Relaxed structures: Rh3Co4Ni

In Rh3Co4Ni, every Ni atom was replaced by Ti, Ag or Pt. Each began in the structure of Rh3Co4Ni, and the atoms and the lattice relaxed within its symmetry.

Rh3Co4Ni (Pmm2), spin-polarized, relaxed in PBEsol (VASP):
{"group": "Pmm2", "cell": {"a": 2.587, "b": 4.126, "c": 8.829}, "sites": [["Co", "1a", 0, 0, 0.1619], ["Co", "1a", 0, 0, 0.6687], ["Co", "1b", 0, 0.5, 0.8305], ["Co", "1d", 0.5, 0.5, 0.0795], ["Ni", "1d", 0.5, 0.5, 0.5945], ["Rh", "1b", 0, 0.5, 0.329], ["Rh", "1c", 0.5, 0, 0.4215], ["Rh", "1c", 0.5, 0, 0.9145]]}

Rh3Co4Ag (Pmm2), spin-polarized, relaxed in PBEsol (VASP):
{"group": "Pmm2", "cell": {"a": 2.633, "b": 4.219, "c": 9.012}, "sites": [["Ag", "1d", 0.5, 0.5, 0.5936], ["Co", "1a", 0, 0, 0.1591], ["Co", "1a", 0, 0, 0.6776], ["Co", "1b", 0, 0.5, 0.8478], ["Co", "1d", 0.5, 0.5, 0.0781], ["Rh", "1b", 0, 0.5, 0.3175], ["Rh", "1c", 0.5, 0, 0.4097], ["Rh", "1c", 0.5, 0, 0.9165]]}

Rh3Co4Pt (Pmm2), spin-polarized, relaxed in PBEsol (VASP):
{"group": "Pmm2", "cell": {"a": 2.633, "b": 4.183, "c": 8.991}, "sites": [["Co", "1a", 0, 0, 0.1597], ["Co", "1a", 0, 0, 0.6742], ["Co", "1b", 0, 0.5, 0.8419], ["Co", "1d", 0.5, 0.5, 0.079], ["Pt", "1d", 0.5, 0.5, 0.5953], ["Rh", "1b", 0, 0.5, 0.3206], ["Rh", "1c", 0.5, 0, 0.412], ["Rh", "1c", 0.5, 0, 0.9173]]}

Rh3Co4Ti (Pmm2), held on the lattice of Rh3Co4Ni, spin-polarized, relaxed in r2SCAN (VASP) (doubtful):
{"group": "Pmm2", "cell": {"a": 2.615, "b": 4.166, "c": 8.926}, "sites": [["Co", "1a", 0, 0, 0.1594], ["Co", "1a", 0, 0, 0.6732], ["Co", "1b", 0, 0.5, 0.8429], ["Co", "1d", 0.5, 0.5, 0.0773], ["Rh", "1b", 0, 0.5, 0.3237], ["Rh", "1c", 0.5, 0, 0.4199], ["Rh", "1c", 0.5, 0, 0.9109], ["Ti", "1d", 0.5, 0.5, 0.5925]]}

Rh3Co4Ti (Pmm2), held on the lattice of Rh3Co4Ni, spin-polarized, relaxed in PBEsol (VASP):
{"group": "Pmm2", "cell": {"a": 2.587, "b": 4.126, "c": 8.829}, "sites": [["Co", "1a", 0, 0, 0.16], ["Co", "1a", 0, 0, 0.6713], ["Co", "1b", 0, 0.5, 0.8418], ["Co", "1d", 0.5, 0.5, 0.0774], ["Rh", "1b", 0, 0.5, 0.3246], ["Rh", "1c", 0.5, 0, 0.4177], ["Rh", "1c", 0.5, 0, 0.9108], ["Ti", "1d", 0.5, 0.5, 0.5964]]}
